Relaxed structures: MoWSSe3

One point defect at a time was put into MoWSSe3: Se vacancy (site 3 of 3); W vacancy; S-on-W antisite. The perfect cell has 24 atoms. Its lattice was held, and the atoms relaxed.

A neutral Se vacancy (site 3 of 3) in MoWSSe3 (P3m1), 24-atom cell, relaxed in PBE+D3(BJ) (VASP):
{"group": "P3m1", "cell": {"a": 6.493, "c": 12.581}, "sites": [["Mo", "1a", 0, 0, 0.7579], ["Mo", "3d", 0.5, 0, 0.7584], ["S", "1b", "1/3", "2/3", 0.879], ["S", "3d", 0.3325, 0.1663, 0.8789], ["Se", "1a", 0, 0, 0.3876], ["Se", "1b", "1/3", "2/3", 0.6231], ["Se", "3d", 0.0003, 0.5001, 0.1123], ["Se", "3d", 0.3339, 0.1669, 0.6231], ["Se", "3d", 0.5031, 0.0062, 0.3786], ["W", "1b", "1/3", "2/3", 0.2459], ["W", "3d", 0.3162, 0.1581, 0.2468]]}

A neutral W vacancy in MoWSSe3 (P3m1), 24-atom cell, spin-polarized, relaxed in PBE+D3(BJ) (VASP):
{"group": "P3m1", "cell": {"a": 6.493, "c": 12.581}, "sites": [["Mo", "1c", "2/3", "1/3", 0.7577], ["Mo", "3d", 0.1668, 0.3335, 0.7574], ["S", "1a", 0, 0, 0.8777], ["S", "3d", 0.0003, 0.5001, 0.8783], ["Se", "1a", 0, 0, 0.6224], ["Se", "1c", "2/3", "1/3", 0.1145], ["Se", "1c", "2/3", "1/3", 0.3794], ["Se", "3d", 0.1619, 0.3237, 0.1149], ["Se", "3d", 0.1626, 0.3253, 0.3804], ["Se", "3d", 0.5001, 0.0001, 0.6221], ["W", "3d", 0.0054, 0.5027, 0.2471]]}

A neutral S-on-W antisite in MoWSSe3 (P3m1), 24-atom cell, spin-polarized, relaxed in PBE+D3(BJ) (VASP):
{"group": "P3m1", "cell": {"a": 6.493, "c": 12.581}, "sites": [["Mo", "1c", "2/3", "1/3", 0.7578], ["Mo", "3d", 0.1668, 0.3337, 0.7584], ["S", "1a", 0, 0, 0.1912], ["S", "1a", 0, 0, 0.8792], ["S", "3d", 0.5005, 0.001, 0.8787], ["Se", "1a", 0, 0, 0.6237], ["Se", "1c", "2/3", "1/3", 0.1252], ["Se", "1c", "2/3", "1/3", 0.3861], ["Se", "3d", 0.0008, 0.5004, 0.6227], ["Se", "3d", 0.1637, 0.3274, 0.3881], ["Se", "3d", 0.1805, 0.361, 0.1079], ["W", "3d", 0.0106, 0.5053, 0.2565]]}
